HfTa2Mo2C5 (C2/m)

The starting structure is that of TaC (Fm-3m), with 1/5 of the Ta replaced by Hf and 2/5 of the Ta replaced by Mo in one ordered arrangement.

How was it computed?
The geometry is from PBE (420 eV cutoff) under symmetry constraints. Values from the machine-learned potential MACE-MPA-0 follow a separate relaxation.

Computing times, on virtual CPUs of a shared Intel Xeon (Granite Rapids) server
Method | k-points | One run
PBE | 9×9×9 | 2.1 min on 2 CPUs
r2SCAN+D3(BJ) | 9×9×9 | 2.5 min on 2 CPUs
MACE-MPA-0 | n/a | under 1 s on 1 CPU
One run is the wall time to compute the 10-atom cell from scratch, at fixed geometry with those k-points, plus any analysis of its bands, orbitals and charges, which differs between methods.

The density of states is a broadened average over interpolated bands, and can be 20% or more from the value at the Fermi level itself. The formation energy's elemental references include diamond-cubic C.

What does the calculation predict?
Property | PBE | MACE-MPA-0
Formation energy (eV/atom) | −0.453 | −0.457
Volume per atom (Å³) | 11.15 | 11.18
Bulk modulus (GPa) | 297 | 332
Density of states at E_F (states/eV per atom) | 0.28 | n/a
Shear modulus (GPa) | 191 | 189
Debye temperature from elasticity (K) | 594 | 593
Highest phonon at Γ (cm⁻¹) | 688 | 642

It has no band gap in PBE, and the states at the Fermi level are mainly Mo d and Ta d. With 13×13×13 k-points in place of 9×9×9, PBE gives a density of states at E_F of 0.32 states/eV per atom.

What is known of its stability?
At 0 K, PBE finds no imaginary vibration at the zone centre.

Where are the atoms?
The crystal is monoclinic, C2/m (No. 12), with a = 10.550 Å, b = 3.142 Å, c = 7.737 Å, β = 119.6°. Its sites are C 4i (0.5998, 0, 0.396), 4i (0.7965, 0, 0.193), 2a (0, 0, 0); Mo 4i (0.2059, 0, 0.318); Hf 2c (0, 0, 1/2); Ta 4i (0.4025, 0, 0.095).